Relaxed structures from a DFT study of interstitial F in LiTaO3 (R3c)

They can include metastable forms and reference structures, such as a clean host or a free molecule. Learned potentials proposed many of the starting structures, and made any amorphous part.

A periodic cell (FLi38O114Ta38, charge -1), relaxed in r2SCAN:
191
Lattice="7.706 10.3812 4.6005 12.8434 -1.483 -4.6005 -5.1374 11.8642 -4.6005" pbc="T T T"
Li 7.698 10.379 -9.157
O 8.335 8.944 -7.493
O 6.141 10.528 -7.527
O 8.62 11.666 -7.509
Li 5.14 8.891 -6.863
Li 10.268 8.889 -6.864
Li 7.691 13.345 -6.861
Ta 10.274 5.925 -6.184
Ta 2.584 10.38 -6.197
Ta 7.706 10.373 -6.174
Ta 10.278 14.814 -6.185
O 12.205 3.013 -5.252
O 9.275 4.603 -5.219
O 6.791 5.72 -5.217
O 11.918 5.723 -5.218
O 4.492 7.451 -5.218
O 9.638 7.457 -5.219
O 6.701 9.05 -5.214
O 1.564 9.057 -5.244
O 11.84 9.051 -5.225
O -0.915 10.181 -5.223
O 4.223 10.163 -5.228
O 9.355 10.176 -5.225
O 1.917 11.897 -5.236
O 7.05 11.901 -5.217
O 12.206 11.907 -5.232
O 4.126 13.472 -5.237
O 9.27 13.498 -5.227
O 6.77 14.598 -5.236
O 11.929 14.616 -5.23
O 9.63 16.339 -5.218
O 11.883 17.923 -5.236
Li 7.684 16.244 -4.654
Li 10.287 2.952 -4.573
Li 2.569 7.41 -4.571
Li 7.712 7.41 -4.562
Li 0 11.859 -4.566
Li 5.135 11.851 -4.567
Li 10.28 11.862 -4.569
Li 12.876 16.29 -4.575
Li 12.842 7.411 -4.458
Ta 10.281 -0.012 -3.887
Ta 7.704 4.438 -3.881
Ta 12.838 4.448 -3.874
Ta 0.001 8.891 -3.887
Ta 5.14 8.887 -3.875
Ta 10.286 8.898 -3.876
Ta -2.584 13.339 -3.88
Ta 2.571 13.325 -3.889
Ta 7.694 13.329 -3.88
Ta 12.866 13.346 -3.893
Ta 10.321 17.772 -3.897
Ta 15.407 17.792 -3.866
O 11.157 4.152 -3.008
O 6.227 16.503 -2.985
O 3.511 17.475 -3.008
O 8.634 -0.211 -2.929
O 5.763 1.526 -2.935
O 10.915 1.499 -2.922
O 3.565 3.111 -2.914
O 8.685 3.099 -2.926
O 13.842 3.119 -2.916
O 6.055 4.237 -2.925
O 3.22 5.971 -2.918
O 8.361 5.968 -2.919
O 13.45 5.968 -2.906
O 1.006 7.565 -2.932
O 6.151 7.571 -2.916
O 11.299 7.608 -2.916
O 13.78 8.605 -2.881
O -1.641 8.684 -2.926
O 3.487 8.683 -2.924
O 8.628 8.689 -2.927
O 0.65 10.417 -2.927
O 5.781 10.419 -2.922
O 10.915 10.449 -2.942
O 16.048 10.416 -2.923
O -1.576 12.018 -2.922
O 3.564 11.994 -2.932
O 8.705 12.018 -2.925
O 13.847 12.007 -2.931
O 0.916 13.121 -2.932
O 6.045 13.137 -2.931
O 11.207 13.143 -2.935
O 16.334 13.14 -2.933
O 3.216 14.823 -2.906
O -1.919 14.878 -2.93
O 8.353 14.852 -2.921
O 13.512 14.866 -2.922
O 11.323 16.435 -2.944
O 0.999 16.465 -2.929
O 16.399 16.461 -2.899
O 13.749 17.586 -2.911
O 10.935 19.323 -2.944
O 8.776 17.516 -2.83
O 5.379 19.248 -2.717
Li 10.316 5.893 -2.416
Li 7.691 1.463 -2.274
Li -0.003 5.924 -2.266
Li 5.145 5.927 -2.261
Li 15.373 5.954 -2.269
Li 12.847 10.339 -2.292
Li 2.567 10.364 -2.251
Li 7.706 10.378 -2.264
Li 0.01 14.82 -2.271
Li 5.158 14.846 -2.293
Li 10.286 14.823 -2.274
Li 15.42 14.819 -2.259
Li 7.816 19.254 -2.243
Ta 5.134 2.95 -1.582
Ta 0.005 2.964 -1.584
Ta 10.249 2.962 -1.58
Ta 2.567 7.405 -1.58
Ta 7.726 7.414 -1.577
Ta 17.999 7.404 -1.589
Ta 0 11.854 -1.584
Ta 5.118 11.851 -1.575
Ta 10.286 11.874 -1.588
Ta 15.421 11.859 -1.592
Ta 2.603 16.323 -1.62
Ta 7.733 16.3 -1.586
Ta 12.848 16.303 -1.579
Ta 5.119 20.764 -1.541
Ta 12.771 7.344 -1.432
O 11.654 5.802 -1.001
O 12.183 9.08 -0.776
O 14.534 7.147 -0.678
O 1.887 0.09 -0.615
O 4.13 1.631 -0.623
O 6.781 2.744 -0.623
O 1.648 2.773 -0.616
O 9.568 4.435 -0.599
O 4.5 4.493 -0.627
O 1.564 6.084 -0.62
O 6.714 6.097 -0.624
O 4.219 7.203 -0.627
O 9.385 7.253 -0.616
O 1.921 8.933 -0.623
O 7.07 8.947 -0.626
O 17.334 8.93 -0.636
O 4.128 10.533 -0.624
O 14.428 10.544 -0.619
O 19.551 10.531 -0.632
O 9.269 10.559 -0.624
O 1.634 11.638 -0.607
O 6.776 11.671 -0.635
O 11.919 11.701 -0.61
O 17.068 11.651 -0.637
O 4.484 13.39 -0.625
O 9.629 13.403 -0.635
O 14.771 13.393 -0.632
O 1.576 14.999 -0.633
O 6.704 14.981 -0.635
O 11.848 14.979 -0.616
O 4.241 16.11 -0.643
O 9.365 16.091 -0.603
O 7.073 17.841 -0.642
O 1.958 17.851 -0.643
O 1.644 20.558 -0.605
O 4.134 19.494 -0.488
Li 2.574 4.446 0.034
Li 7.698 4.439 0.043
Li 5.136 8.897 0.029
Li 15.413 8.873 -0.003
Li 10.273 8.974 0.034
Li 2.563 13.337 0.024
Li 7.707 13.348 0.025
Li 12.852 13.349 0.041
Li 5.137 17.806 0.003
Ta 10.36 5.946 0.639
F 12.363 7.155 0.614
Ta 5.136 5.928 0.721
Ta 7.692 10.399 0.719
Ta 12.844 10.369 0.684
Ta 5.141 14.825 0.708
Ta 10.278 14.821 0.724
Ta 2.537 10.349 0.75
O 3.488 5.73 1.674
O 5.809 7.457 1.664
O 3.584 9.036 1.669
O 8.65 9.126 1.739
O 13.876 9.09 1.661
O 11.198 10.097 1.653
O 6.04 10.185 1.666
O 8.356 11.937 1.654
O 6.137 13.505 1.67
O 8.628 14.625 1.673
O 5.781 16.358 1.671
Li 7.777 7.366 2.257
Li 10.275 11.837 2.326
Li 5.128 11.86 2.328

A periodic cell (FLi16O48Ta16, charge -1), relaxed in r2SCAN:
81
Lattice="5.1374 -8.8982 0 -5.1374 -8.8982 0 -5.1374 -2.9661 -9.201" pbc="T T T"
Li -2.608 -16.293 -9.182
Li -5.153 -11.852 -9.162
Li -0.022 -11.869 -9.161
Li -2.591 -7.416 -9.006
Ta -7.725 -10.373 -8.452
Ta -2.608 -10.352 -8.452
Ta -5.162 -14.835 -8.444
Ta -5.131 -5.931 -8.418
O -4.069 -16.155 -7.57
O -4.245 -19.432 -7.503
O -6.772 -15.07 -7.463
O -1.643 -15.002 -7.471
O -4.503 -13.308 -7.481
O -6.749 -11.716 -7.497
O -1.605 -11.682 -7.494
O -4.271 -10.61 -7.521
O -7.035 -8.855 -7.505
O -2.022 -8.832 -7.489
O -4.516 -4.33 -7.529
O -4.109 -7.179 -7.438
Li -5.203 -17.728 -6.974
Li -5.066 -8.868 -6.851
Li -2.617 -4.512 -6.869
Li -2.583 -13.336 -6.838
Ta -2.573 -16.328 -6.168
Ta -5.175 -11.862 -6.158
Ta -0.026 -11.835 -6.164
Ta -2.536 -7.404 -5.981
O -0.662 -7.684 -5.516
O -3.694 -8.831 -5.347
O -3.266 -5.713 -5.342
O -3.496 -17.649 -5.165
O -3.217 -14.785 -5.207
O -6.15 -13.202 -5.186
O -1.022 -13.162 -5.202
O -3.525 -12.067 -5.193
O -5.842 -10.363 -5.179
O -0.716 -10.326 -5.198
O -6.056 -7.593 -5.204
O -3.533 -3.077 -5.181
Li -5.107 -14.855 -4.601
Li -0.012 -14.785 -4.577
Li -2.628 -10.403 -4.552
Li 2.545 -10.355 -4.481
F -2.321 -7.433 -3.984
Ta -2.595 -13.351 -3.856
Ta -5.16 -8.891 -3.889
Ta -0.035 -8.878 -3.918
Ta -2.607 -4.392 -3.876
O 1.031 -10.155 -2.953
O 0.525 -7.291 -2.966
O -1.651 -17.974 -2.899
O -1.612 -14.679 -2.892
O 0.872 -13.551 -2.927
O -4.231 -13.52 -2.884
O -1.939 -11.857 -2.867
O -4.106 -10.186 -2.915
O -4.593 -7.374 -2.875
O -1.956 -2.847 -2.937
O -1.514 -9.281 -2.792
O -1.601 -5.534 -2.753
Li 0.005 -11.818 -2.26
Li 2.515 -7.411 -2.259
Li -2.613 -7.449 -2.186
Li -0.041 -2.934 -2.21
Ta -0.034 -14.824 -1.564
Ta 2.553 -10.355 -1.566
Ta -0.036 -5.896 -1.552
Ta -2.576 -10.403 -1.54
O -1.03 -16.133 -0.571
O -0.667 -13.302 -0.585
O -3.592 -11.717 -0.58
O 1.531 -11.681 -0.643
O -3.221 -8.836 -0.615
O 1.885 -8.821 -0.626
O -1.031 -7.244 -0.61
O -3.52 -6.133 -0.601
O 1.621 -6.122 -0.601
O -0.941 -1.674 -0.611
O -0.951 -10.597 -0.535
O -0.644 -4.377 -0.54

A periodic cell (FLi16O48Ta16, charge +1), relaxed in r2SCAN:
81
Lattice="5.1374 -8.8982 0 -5.1374 -8.8982 0 -5.1374 -2.9661 -9.201" pbc="T T T"
Li -5.152 -11.868 -9.158
Li -2.535 -7.449 -9.156
Ta -5.089 -6.003 -8.594
Ta -5.152 -14.817 -8.472
Ta -7.741 -10.41 -8.478
Ta -2.61 -10.404 -8.459
O -4.314 -19.6 -7.62
O -4.122 -16.122 -7.476
O -6.782 -15.067 -7.496
O -1.619 -14.935 -7.521
O -4.533 -13.278 -7.509
O -6.758 -11.711 -7.479
O -1.613 -11.729 -7.488
O -4.253 -10.587 -7.497
O -1.921 -8.876 -7.503
O -4.143 -7.274 -7.518
O -4.47 -4.478 -7.491
O -7.158 -8.868 -7.444
Li -5.104 -17.801 -7.243
Li -2.643 -13.28 -6.84
Li -5.156 -8.921 -6.839
Li -2.525 -4.511 -6.825
Ta -2.446 -16.144 -6.303
Ta 0.024 -12.046 -6.301
Ta -5.18 -11.858 -6.16
Ta -2.575 -7.453 -6.163
O 1.014 -9.427 -5.537
O -3.237 -14.741 -5.242
O -6.178 -13.185 -5.201
O -1.031 -13.223 -5.224
O -3.545 -12.08 -5.183
O -5.822 -10.318 -5.204
O -3.588 -8.757 -5.21
O -6.01 -7.568 -5.24
O -0.944 -7.64 -5.155
O -3.206 -5.906 -5.208
O -3.558 -3.221 -5.204
F -0.951 -10.547 -5.132
O -3.265 -17.374 -4.837
Li -5.147 -14.814 -4.622
Li 2.52 -10.463 -4.599
Li 0.02 -14.823 -4.548
Li -2.74 -10.414 -4.522
Ta -2.594 -13.367 -3.866
Ta -5.175 -8.88 -3.874
Ta -0.004 -8.879 -3.861
Ta -2.598 -4.478 -3.857
O -1.603 -14.691 -2.9
O -4.246 -13.578 -2.894
O 0.888 -13.561 -2.906
O -1.945 -11.846 -2.899
O -4.143 -10.214 -2.927
O 0.975 -10.233 -2.901
O -1.659 -9.134 -2.915
O -4.501 -7.364 -2.905
O -1.6 -5.782 -2.879
O -1.954 -2.922 -2.922
O -1.622 -17.992 -2.844
O 0.598 -7.395 -2.82
Li -5.161 -11.85 -2.417
Li -0.01 -11.876 -2.268
Li -2.589 -7.425 -2.281
Li 2.546 -7.433 -2.222
Ta -0.036 -14.845 -1.577
Ta -2.559 -10.377 -1.606
Ta 2.554 -10.391 -1.573
Ta -0.019 -5.96 -1.567
O -1.045 -16.148 -0.601
O -0.641 -13.309 -0.589
O -3.568 -11.739 -0.627
O 1.557 -11.708 -0.595
O -0.943 -10.592 -0.6
O -3.223 -8.867 -0.63
O 1.907 -8.857 -0.603
O -1.042 -7.254 -0.567
O -3.541 -6.15 -0.58
O 1.61 -6.137 -0.576
O -0.714 -4.426 -0.577
O -0.922 -1.699 -0.615
Li 2.501 -13.376 -0.097
Li -5.151 -8.871 -0.086

A periodic cell (FLi16O48Ta16, charge +1), relaxed in r2SCAN:
81
Lattice="5.1374 -8.8982 0 -5.1374 -8.8982 0 -5.1374 -2.9661 -9.201" pbc="T T T"
Li -5.055 -20.638 -9.151
Li -5.076 -11.846 -9.132
Ta -5.191 -5.743 -8.586
Ta -5.078 -14.806 -8.457
Ta -7.637 -10.391 -8.497
Ta -2.491 -10.349 -8.472
O -7.424 -8.411 -8.012
O -4.119 -19.427 -7.495
O -6.796 -15.012 -7.543
O -4.403 -13.264 -7.529
O -6.628 -11.77 -7.531
O -1.462 -11.643 -7.504
O -4.114 -10.598 -7.503
O -1.901 -8.788 -7.488
F -4.133 -7.24 -7.502
O -4.412 -4.357 -7.506
O -1.51 -14.95 -7.426
O -4.235 -16.025 -7.318
O -6.612 -9.216 -7.087
Li -5.054 -17.788 -6.865
Li -7.662 -13.333 -6.936
Li -2.508 -13.278 -6.838
Li -4.767 -8.948 -6.761
Ta -2.511 -16.263 -6.166
Ta -5.088 -11.88 -6.196
Ta 0.083 -11.824 -6.156
Ta -2.39 -7.352 -6.117
O -3.511 -17.59 -5.192
O -3.121 -14.756 -5.201
O -6.059 -13.188 -5.184
O -0.91 -13.131 -5.191
O -3.414 -12.066 -5.22
O -5.654 -10.346 -5.182
O -0.573 -10.263 -5.214
O -3.504 -8.664 -5.246
O -3.163 -5.841 -5.226
O -3.405 -3.105 -5.193
O -6.02 -7.562 -5.144
O -0.835 -7.527 -5.132
Li -7.597 -10.322 -4.662
Li -2.529 -10.347 -4.59
Li -5.081 -5.915 -4.576
Li -5.005 -14.763 -4.527
Ta -2.494 -13.295 -3.883
Ta -5.086 -8.86 -3.877
Ta -2.506 -4.414 -3.884
Ta 0.064 -8.879 -3.844
O -4.435 -7.331 -2.951
O -1.596 -17.998 -2.915
O -1.508 -14.639 -2.922
O -4.141 -13.534 -2.927
O 0.998 -13.507 -2.895
O -1.858 -11.778 -2.897
O -4.056 -10.172 -2.896
O 1.036 -10.218 -2.876
O -1.576 -9.046 -2.888
O 0.719 -7.339 -2.883
O -1.864 -2.909 -2.856
O -1.518 -5.701 -2.844
Li -5.057 -11.847 -2.419
Li -2.486 -16.281 -2.298
Li -2.55 -7.356 -2.266
Li 0.026 -11.866 -2.229
Ta 0.037 -14.817 -1.609
Ta -2.498 -10.363 -1.564
Ta 2.559 -10.332 -1.603
Ta 0.104 -5.903 -1.565
O -3.449 -6.231 -0.75
Li -2.479 -4.49 -0.657
O -0.957 -16.127 -0.617
O -0.538 -13.272 -0.603
O -3.495 -11.662 -0.561
O 1.659 -11.688 -0.577
O -0.85 -10.557 -0.623
O -3.127 -8.832 -0.564
O 1.977 -8.807 -0.614
O 1.73 -6.07 -0.579
O -0.517 -4.319 -0.625
O -0.881 -1.568 -0.578
O -0.905 -7.179 -0.55
Li -2.447 -13.293 -0.005

A periodic cell (FLi16O48Ta16, charge +2, atomic moments summing to 0.9 μB), relaxed in r2SCAN:
81
Lattice="5.1374 -8.8982 0 -5.1374 -8.8982 0 -5.1374 -2.9661 -9.201" pbc="T T T"
Li -5.097 -20.651 -9.115
Li -2.586 -16.278 -9.144
Li -5.187 -11.836 -9.079
Ta -5.28 -5.77 -8.587
Ta -2.583 -10.4 -8.453
Ta -5.176 -14.812 -8.43
Ta -7.697 -10.343 -8.441
O -4.205 -7.584 -7.78
O -4.487 -4.308 -7.559
O -4.193 -19.473 -7.459
O -4.181 -16.123 -7.451
O -1.693 -15.016 -7.537
O -4.53 -13.287 -7.456
O -6.68 -11.65 -7.465
O -1.57 -11.686 -7.463
O -7.076 -8.806 -7.469
O -6.871 -15.021 -7.444
O -4.193 -10.564 -7.442
O -1.818 -8.888 -7.414
Li -7.709 -13.247 -6.952
Li -5.026 -17.834 -6.843
Li -2.597 -13.326 -6.813
O -4.339 -6.641 -6.766
Li -5.269 -9.063 -6.719
Ta -2.412 -7.56 -6.204
Ta -2.593 -16.272 -6.147
Ta -5.134 -11.871 -6.116
Ta -0.004 -11.845 -6.13
O -3.578 -17.596 -5.167
O -3.204 -14.734 -5.19
O -0.983 -13.184 -5.18
O -3.484 -12.038 -5.163
O -5.775 -10.301 -5.175
O -0.616 -10.303 -5.169
O -3.573 -8.68 -5.194
O -6.072 -7.593 -5.174
O -3.482 -3.225 -5.172
O -6.153 -13.168 -5.141
O -0.905 -7.568 -5.13
F -3.127 -5.946 -4.948
Li -2.568 -19.233 -4.656
Li -2.568 -10.363 -4.516
Li 0.022 -5.871 -4.486
Li -0.052 -14.807 -4.421
Ta -2.555 -13.31 -3.842
Ta -5.163 -8.871 -3.816
Ta 0.014 -8.874 -3.812
Ta -2.52 -4.326 -3.746
O -1.667 -17.95 -2.86
O -1.54 -14.621 -2.872
O -4.187 -13.545 -2.872
O -1.935 -11.782 -2.86
O -4.142 -10.178 -2.871
O 0.991 -10.226 -2.862
O -1.646 -9.073 -2.876
O -4.498 -7.325 -2.881
O 0.649 -7.346 -2.854
O 0.953 -13.508 -2.848
O -1.553 -5.723 -2.849
O -1.868 -2.84 -2.819
Li -2.555 -16.229 -2.261
Li -5.077 -11.86 -2.305
Li -2.57 -7.367 -2.28
Li -0.045 -11.869 -2.217
Ta 2.482 -10.314 -1.555
Ta 0.016 -14.812 -1.525
Ta -2.575 -10.328 -1.537
Ta -0.008 -5.9 -1.529
O -0.673 -4.309 -0.655
O -1.011 -16.112 -0.566
O -0.641 -13.257 -0.579
O -3.606 -11.659 -0.569
O -3.208 -8.795 -0.584
O 1.881 -8.801 -0.556
O -3.49 -6.097 -0.554
O 1.549 -11.642 -0.542
O -0.957 -10.558 -0.542
O -0.985 -7.212 -0.55
O 1.648 -6.088 -0.542
O -0.966 -1.563 -0.549
Li -2.557 -13.286 -0.282

A periodic cell (FLi16O48Ta16, charge +4, atomic moments summing to 0.9 μB), relaxed in r2SCAN:
81
Lattice="5.1374 -8.8982 0 -5.1374 -8.8982 0 -5.1374 -2.9661 -9.201" pbc="T T T"
Li -5.067 -11.874 -9.185
Li -7.559 -16.354 -9.146
Ta -4.965 -6.028 -8.811
Ta -5.114 -14.752 -8.508
Ta -7.585 -10.312 -8.542
Ta -2.572 -10.341 -8.506
F -4.343 -4.244 -7.702
O -4.484 -13.213 -7.552
O -1.923 -8.79 -7.554
O -4.172 -19.282 -7.53
O -3.99 -16.028 -7.526
O -6.706 -15.016 -7.494
O -6.706 -11.634 -7.479
O -1.478 -11.639 -7.529
O -4.177 -10.536 -7.487
O -7.008 -8.746 -7.549
O -4.116 -7.134 -7.499
O -1.399 -14.686 -7.204
Li -5.169 -17.561 -7.11
Li -2.667 -13.088 -6.939
Li -5.093 -8.825 -6.865
Li -7.622 -13.326 -6.837
Ta 0.12 -11.527 -6.319
Ta -5.126 -11.822 -6.198
Ta -2.539 -7.409 -6.179
Ta -2.641 -16.405 -6.125
O -0.547 -14.396 -6.099
O -0.968 -13.257 -5.458
O -3.527 -3.184 -5.281
O -3.565 -17.706 -5.203
O -3.148 -14.809 -5.167
O -6.105 -13.124 -5.185
O -3.45 -12.105 -5.227
O -0.672 -10.337 -5.155
O -3.55 -8.708 -5.213
O -6.068 -7.681 -5.196
O -0.863 -7.632 -5.241
O -3.146 -5.868 -5.207
O -5.743 -10.336 -5.149
Li -5.161 -14.812 -4.742
Li -2.597 -10.397 -4.632
Li -2.517 -1.526 -4.509
Li -4.917 -6.095 -4.328
Ta 0.005 -8.85 -3.851
Ta -2.572 -4.437 -3.886
Ta -2.64 -13.352 -3.813
Ta -5.088 -8.897 -3.847
Li -5.181 -11.804 -2.983
O -1.869 -11.804 -2.983
O -1.957 -2.861 -2.959
O -1.583 -17.988 -2.862
O -1.52 -14.629 -2.941
O 0.929 -13.551 -2.937
O -4.222 -13.476 -2.857
O -4.08 -10.232 -2.91
O 1.015 -10.157 -2.895
O -1.638 -9.026 -2.899
O -4.461 -7.349 -2.916
O 0.696 -7.32 -2.917
O -1.533 -5.713 -2.885
Li -2.482 -16.303 -2.279
Li 0.04 -11.855 -2.318
Li -2.594 -7.332 -2.319
Ta 0.011 -14.804 -1.563
Ta 2.582 -10.353 -1.575
Ta -2.484 -10.301 -1.64
Ta 0.037 -5.97 -1.623
O -3.443 -6.15 -0.654
O -0.993 -16.121 -0.628
O -0.571 -13.285 -0.577
O -3.439 -11.74 -0.631
O 1.609 -11.685 -0.623
O -0.875 -10.563 -0.642
O -3.156 -8.851 -0.591
O 1.952 -8.817 -0.604
O -0.936 -7.262 -0.607
O 1.659 -6.083 -0.614
O -0.685 -4.424 -0.544
O -0.921 -1.686 -0.523
Li 2.47 -13.37 -0.143
Li -5.122 -8.864 -0.12

A periodic cell (FLi38O114Ta38, charge +4, atomic moments summing to 0.9 μB), relaxed in r2SCAN:
191
Lattice="7.706 10.3812 4.6005 12.8434 -1.483 -4.6005 -5.1374 11.8642 -4.6005" pbc="T T T"
O 8.347 8.948 -7.538
O 6.145 10.541 -7.526
O 8.59 11.679 -7.508
Li 5.155 8.907 -6.908
Li 10.26 8.941 -6.925
Li 7.677 13.36 -6.862
Ta 10.384 6.032 -6.282
Ta 2.565 10.407 -6.219
Ta 7.697 10.382 -6.175
Ta 10.243 14.788 -6.14
O 9.404 4.575 -5.266
O 6.698 9.057 -5.253
O 12.246 3.009 -5.214
O 6.762 5.687 -5.177
O 11.957 5.729 -5.241
O 4.546 7.398 -5.158
O 9.65 7.458 -5.22
O 11.898 9.035 -5.23
O 1.591 9.053 -5.225
O -0.914 10.148 -5.247
O 4.228 10.184 -5.243
O 9.369 10.16 -5.247
O 1.929 11.901 -5.204
O 7.057 11.905 -5.206
O 12.196 11.896 -5.201
O 4.122 13.521 -5.223
O 9.266 13.474 -5.201
O 6.79 14.616 -5.232
O 11.936 14.596 -5.247
O 9.636 16.338 -5.199
O 11.838 17.944 -5.219
Li 7.687 7.422 -4.735
Li 10.394 2.889 -4.579
Li 2.579 7.385 -4.61
Li 12.925 7.383 -4.619
Li 10.246 11.847 -4.565
Li 5.139 11.898 -4.579
Li 7.772 16.263 -4.568
Li 12.85 16.299 -4.641
Li 15.381 20.737 -4.584
Li 0.011 11.77 -4.529
Ta 7.976 4.49 -4.072
Ta 10.406 8.928 -3.972
Ta 10.284 -0.004 -3.878
Ta 12.865 4.454 -3.879
Ta 0.077 8.891 -3.918
Ta 5.129 8.997 -3.912
Ta 2.588 13.329 -3.888
Ta 7.677 13.347 -3.87
Ta 12.786 13.316 -3.863
Ta 10.266 17.801 -3.877
Ta 15.439 17.796 -3.896
Ta -2.624 13.311 -3.84
Li 4.99 6.206 -3.585
O 3.192 6 -2.961
O 8.399 6.029 -3.004
O 6.218 7.643 -3
O 0.647 10.45 -2.951
O 10.945 10.457 -2.952
O 3.208 14.918 -2.962
O 1.067 16.517 -2.962
F 3.475 17.66 -2.954
O 8.622 -0.201 -2.923
O 10.911 1.538 -2.929
O 5.772 1.59 -2.936
O 13.864 3.132 -2.913
O 3.623 3.164 -2.868
O 8.718 3.152 -2.922
O 11.212 4.249 -2.922
O 13.493 5.999 -2.931
O 1.019 7.59 -2.901
O 11.274 7.588 -2.907
O -1.626 8.747 -2.936
O 3.538 8.684 -2.907
O 13.773 8.713 -2.93
O 8.686 8.815 -2.927
O 16.043 10.433 -2.907
O 5.8 10.472 -2.928
O -1.582 12.029 -2.88
O 3.568 12.022 -2.91
O 8.708 12.04 -2.91
O 13.843 12.05 -2.893
O 0.923 13.164 -2.906
O 6.036 13.16 -2.91
O 11.175 13.169 -2.895
O 16.337 13.154 -2.908
O -1.946 14.874 -2.938
O 8.331 14.887 -2.935
O 13.498 14.869 -2.949
O 6.115 16.489 -2.914
O 11.266 16.457 -2.905
O 16.424 16.479 -2.902
O 8.621 17.59 -2.926
O 13.779 17.583 -2.926
O 10.923 19.319 -2.915
O 6.208 4.384 -2.66
Li 10.309 5.937 -2.38
Li 15.418 14.834 -2.436
Li 7.707 1.528 -2.294
Li 0.027 5.914 -2.268
Li 2.576 10.36 -2.264
Li 12.864 10.43 -2.261
Li 7.686 10.498 -2.263
Li -0.044 14.842 -2.301
Li 10.219 14.831 -2.27
Li 5.116 14.865 -2.277
Li 7.696 19.281 -2.273
Li 15.389 5.945 -2.221
O 5.809 5.475 -1.922
Ta 7.831 7.603 -1.784
Ta 12.843 16.297 -1.675
Ta 0.004 2.948 -1.581
Ta 10.28 2.97 -1.589
Ta 2.613 7.392 -1.578
Ta 17.971 7.411 -1.571
Ta 12.908 7.495 -1.65
Ta 10.257 11.838 -1.579
Ta 0.051 11.902 -1.61
Ta 5.14 11.894 -1.563
Ta 15.424 11.875 -1.565
Ta 7.706 16.303 -1.577
Ta 5.141 20.758 -1.575
Ta 5.042 2.788 -1.488
Ta 2.512 16.227 -1.534
O 6.716 5.843 -0.888
O 1.673 2.699 -0.65
O 4.209 16.103 -0.658
O 1.905 0.012 -0.593
O 4.138 1.479 -0.58
O 6.752 2.722 -0.617
O 9.624 4.489 -0.599
O 1.599 6.087 -0.612
O 11.885 6.083 -0.646
O 4.253 7.165 -0.587
O 9.294 7.159 -0.626
O 14.495 7.203 -0.626
O 1.975 8.938 -0.626
O 7.056 8.899 -0.627
O 12.204 8.945 -0.608
O 17.344 8.934 -0.614
O 4.153 10.54 -0.607
O 9.261 10.525 -0.631
O 19.54 10.537 -0.621
O 14.406 10.564 -0.609
O 6.788 11.644 -0.631
O 11.919 11.642 -0.629
O 1.662 11.653 -0.621
O 17.066 11.655 -0.619
O 4.482 13.398 -0.6
O 9.659 13.385 -0.602
O 14.773 13.412 -0.554
O 1.567 14.94 -0.607
O 6.7 14.987 -0.623
O 9.362 16.077 -0.637
O 1.943 17.815 -0.636
O 7.082 17.841 -0.617
O 4.135 19.411 -0.641
O 1.65 20.528 -0.639
O 4.442 4.349 -0.453
O 11.908 15.026 -0.539
Li 12.823 13.297 -0.098
Li 5.148 17.774 -0.067
Li 7.741 4.28 0.043
Li 2.484 4.385 0.028
Li 5.162 8.868 0.016
Li 15.42 8.913 0.018
Li 7.701 13.335 0.039
Li 10.262 8.899 0.065
Li 2.574 13.319 0.088
Ta 10.447 5.945 0.578
Ta 2.628 10.377 0.698
Ta 7.691 10.361 0.727
Ta 12.829 10.387 0.71
Ta 5.145 14.839 0.722
Ta 10.264 14.811 0.714
Ta 5.022 5.934 0.791
O 10.896 7.456 1.647
O 5.799 16.391 1.641
O 5.811 7.431 1.658
O 3.572 9.043 1.688
O 8.717 9.055 1.669
O 13.846 9.075 1.683
O 6.048 10.151 1.673
O 11.196 10.183 1.686
O 8.332 11.9 1.668
O 6.145 13.526 1.688
O 8.642 14.608 1.69
O 3.472 5.761 1.757
Li 10.199 11.83 2.324
Li 5.141 11.866 2.332
Li 7.684 7.458 2.37

A periodic cell (FLi16O48Ta16, charge +5), relaxed in HSE06:
81
Lattice="5.1374 -8.8982 0 -5.1374 -8.8982 0 -5.1374 -2.9661 -9.201" pbc="T T T"
Li -5.102 -3.032 -9.124
Ta -2.504 -10.428 -8.556
Ta -7.744 -10.299 -8.478
Ta -5.132 -5.969 -8.475
Ta -5.049 -14.85 -8.429
O -4.171 -19.512 -7.469
O -4.138 -16.218 -7.452
O -6.732 -15.073 -7.49
O -1.63 -15.102 -7.52
O -6.793 -11.766 -7.487
O -4.067 -7.233 -7.53
O -4.547 -4.422 -7.471
O -4.456 -13.366 -7.361
O -1.584 -11.666 -7.382
O -4.135 -10.715 -7.412
O -6.994 -8.904 -7.401
O -1.954 -8.948 -7.405
Li -2.48 -13.392 -7.091
Li -4.967 -8.942 -7.076
Li -2.678 -4.537 -6.853
Li -0.026 -8.989 -6.847
Ta -5.374 -11.873 -6.326
Ta -2.627 -16.386 -6.243
Ta -2.486 -7.369 -6.219
Ta 0.05 -11.898 -6.143
Li -2.321 -10.187 -5.92
O -3.668 -8.753 -5.28
O -3.203 -14.769 -5.194
O -5.745 -10.363 -5.173
O -0.558 -10.322 -5.225
O -6.084 -7.445 -5.153
O -3.161 -5.905 -5.202
O -3.483 -3.243 -5.162
O -3.527 -17.604 -5.134
O -6.088 -13.193 -5.15
O -1.065 -13.102 -5.075
O -0.959 -7.687 -5.141
O -3.528 -11.731 -4.865
Li -4.995 -5.794 -4.636
Li 2.546 -10.446 -4.513
Li -0.02 -5.984 -4.537
O -3.252 -10.704 -4.153
Ta -5.289 -8.676 -4.035
Ta -2.511 -4.503 -3.853
Ta -2.49 -13.688 -3.827
Ta 0.002 -8.964 -3.837
O -4.063 -10.526 -3.142
O -1.588 -18.067 -2.907
O 0.946 -13.686 -2.907
O -4.107 -13.584 -2.868
O 1.034 -10.246 -2.878
O 0.63 -7.414 -2.87
O -1.507 -5.791 -2.868
O -1.936 -2.975 -2.858
O -1.54 -14.872 -2.829
O -1.622 -9.219 -2.814
O -4.441 -7.499 -2.842
F -1.792 -12.004 -2.71
Li -2.521 -7.46 -2.414
Li 0.173 -11.964 -2.296
Li 2.513 -7.573 -2.245
Li -0.044 -3.188 -2.201
Ta 2.625 -10.43 -1.581
Ta 0.063 -14.858 -1.52
Ta 0.021 -6.009 -1.541
Ta -2.412 -10.311 -1.381
O -3.553 -11.651 -0.653
O -0.57 -13.337 -0.585
O 1.576 -11.698 -0.553
O 1.988 -8.877 -0.61
O 1.671 -6.188 -0.561
O -3.427 -6.12 -0.557
O -0.57 -4.426 -0.614
O -0.899 -1.722 -0.595
O -0.913 -16.188 -0.523
O -0.854 -10.546 -0.458
O -3.192 -8.863 -0.55
O -0.967 -7.274 -0.519
Li -2.567 -13.362 -0.051
Li 0.111 -8.857 -0.098
Li -2.476 -4.399 -0.14
